Relaxed structures: Al2PAs

In strained Al2PAs, one As atom in 7 was replaced by S or Se. All runs used one cell of 28 atoms, in which the atoms and the lattice normal to the strained plane relaxed.

Al2PAs (R3m), under +1.5% of biaxial strain in the (0001) plane ({111} on the underlying cubic axes), relaxed in PBEsol (Quantum ESPRESSO):
{"group": "R3m", "cell": {"a": 4.001, "c": 19.148}, "sites": [["Al", "3a", 0, 0, 0.5031], ["Al", "3a", 0, 0, 0.998], ["As", "3a", 0, 0, 0.3747], ["P", "3a", 0, 0, 0.8742]]}

S substituting for As in Al2PAs (R3m), under +1.5% of biaxial strain in the (0001) plane ({111} on the underlying cubic axes), 1 in 7, relaxed in PBEsol (Quantum ESPRESSO):
{"group": "R3", "cell": {"a": 10.585, "c": 18.958}, "sites": [["Al", "3a", 0, 0, 0.0748], ["Al", "3a", 0, 0, 0.5694], ["Al", "9b", 0.0473, 0.8089, 0.7413], ["Al", "9b", 0.0501, 0.8128, 0.2353], ["Al", "9b", 0.1417, 0.429, 0.0765], ["Al", "9b", 0.1426, 0.4288, 0.5698], ["As", "9b", 0.0478, 0.8078, 0.6121], ["As", "9b", 0.1441, 0.4266, 0.947], ["P", "3a", 0, 0, 0.4453], ["P", "9b", 0.0479, 0.8108, 0.1104], ["P", "9b", 0.145, 0.4317, 0.4459], ["S", "3a", 0, 0, 0.9458]]}

Se substituting for As in Al2PAs (R3m), under +1.5% of biaxial strain in the (0001) plane ({111} on the underlying cubic axes), 1 in 7, relaxed in PBEsol (Quantum ESPRESSO):
{"group": "R3", "cell": {"a": 10.585, "c": 19.083}, "sites": [["Al", "3a", 0, 0, 0.0794], ["Al", "3a", 0, 0, 0.5692], ["Al", "9b", 0.0477, 0.8093, 0.7414], ["Al", "9b", 0.049, 0.8113, 0.2354], ["Al", "9b", 0.1359, 0.4201, 0.5681], ["Al", "9b", 0.1425, 0.4295, 0.0756], ["As", "9b", 0.0463, 0.8082, 0.6129], ["As", "9b", 0.1445, 0.4287, 0.9468], ["P", "3a", 0, 0, 0.4455], ["P", "9b", 0.0482, 0.8096, 0.1113], ["P", "9b", 0.1442, 0.4301, 0.4452], ["Se", "3a", 0, 0, 0.946]]}
